Monoclinic Ba3Mg2CdO6 from first principles

This crystal was modelled from BaMgO2 (P3121) by replacing 33.3% of the Mg by Cd in an ordered pattern.

Structure relaxed by HSE06 in our DFT code. Also run on that structure: rSCAN (VASP). Relaxed separately: r2SCAN (our DFT code) and the machine-learned potential MACE-MPA-0+D3(BJ).

Computing times, on virtual CPUs of a shared AMD EPYC server
Method | k-points | One run
HSE06 (our DFT code) | 5×5×4 | 97 s on 4 CPUs
r2SCAN (our DFT code) | 5×5×4 | 1.8 min on 1 CPU
rSCAN (VASP) | 5×5×4 | not given
CAM-B3LYP (our DFT code) | 3×3×3 | 1.8 min on 1 CPU
MACE-MPA-0+D3(BJ) | n/a | under 1 s on 1 CPU
One run is the wall time to compute the 12-atom cell from scratch, at fixed geometry with those k-points, plus any analysis of its bands, orbitals and charges, which differs between methods. Semilocal runs correct the energies, forces and stresses of CAM-B3LYP (our DFT code) for a coarse k-mesh, and a single run's time leaves them out.

The crystal is monoclinic, C2 (No. 5), with a = 10.490 Å, b = 5.874 Å, c = 6.897 Å, β = 91.5°. Its sites are O 4c (0.3334, 0.228, 0.631), 4c (0.2879, 0.407, 0.043), 4c (0.0545, 0.350, 0.732); Cd 2b (0, 0.599, 1/2); Mg 4c (0.2921, 0.709, 0.159); Ba 2a (0, 0.657, 0), 4c (0.1728, 0.178, 0.326). Ba has 4 O at 2.61 to 2.69 Å; Mg has 4 O at 1.94 to 1.99 Å; Cd has 4 O at 2.13 to 2.23 Å.

Band gap (eV): HSE06 gives 3.99, r2SCAN gives 3.01, rSCAN gives 3.03
Formation energy (eV/atom): HSE06 gives −2.359, r2SCAN gives −2.538, MACE-MPA-0+D3(BJ) gives −2.495
Volume per atom (Å³): HSE06 gives 17.70, r2SCAN gives 17.74, MACE-MPA-0+D3(BJ) gives 18.00
Bulk modulus (GPa): MACE-MPA-0+D3(BJ) gives 76
Harmonic-mean electron mass (m_e): r2SCAN gives 0.471, rSCAN gives 0.462
Shear modulus (GPa): MACE-MPA-0+D3(BJ) gives 31

In HSE06 the gap is indirect. CAM-B3LYP typically makes a semiconductor's gap 2.5 eV too wide. The hybrid CAM-B3LYP in our DFT code disagrees on the band gap, giving 7.03 eV.

At 0 K, HSE06 finds no imaginary vibration at the zone centre.